Relaxed structures: TaNbN2

The amount of V in TaNbN2 was varied, by putting it in place of one Ta atom in cells of 36 and 16 atoms. In each cell the atoms and the lattice relaxed.

V substituting for Ta in TaNbN2 (P-6m2), 11.1% V, relaxed in PBEsol (VASP):
{"group": "R3m", "cell": {"a": 8.83, "c": 16.537}, "sites": [["N", "9b", 0.2191, 0.1095, 0.8626], ["N", "9b", 0.2196, 0.1098, 0.0263], ["N", "9b", 0.2217, 0.4435, 0.1949], ["N", "9b", 0.222, 0.4441, 0.3609], ["N", "9b", 0.2221, 0.4442, 0.0272], ["N", "9b", 0.2221, 0.4443, 0.8614], ["Nb", "9b", 0.1108, 0.2216, 0.1102], ["Nb", "9b", 0.1108, 0.5554, 0.1114], ["Nb", "9b", 0.1109, 0.2218, 0.7784], ["Ta", "3a", 0, 0, 0.2776], ["Ta", "3a", 0, 0, 0.6112], ["Ta", "18c", 0.0028, 0.3351, 0.6111], ["V", "3a", 0, 0, 0.9445]]}

V substituting for Ta in TaNbN2 (P-6m2), 25% V, relaxed in PBEsol (VASP):
{"group": "P-6m2", "cell": {"a": 5.865, "c": 5.481}, "sites": [["N", "2i", "2/3", "1/3", 0.2523], ["N", "6n", 0.1688, 0.3376, 0.2543], ["Nb", "1a", 0, 0, 0], ["Nb", "3j", 0.0017, 0.5008, 0], ["Ta", "3k", 0.3308, 0.1654, 0.5], ["V", "1d", "1/3", "2/3", 0.5]]}
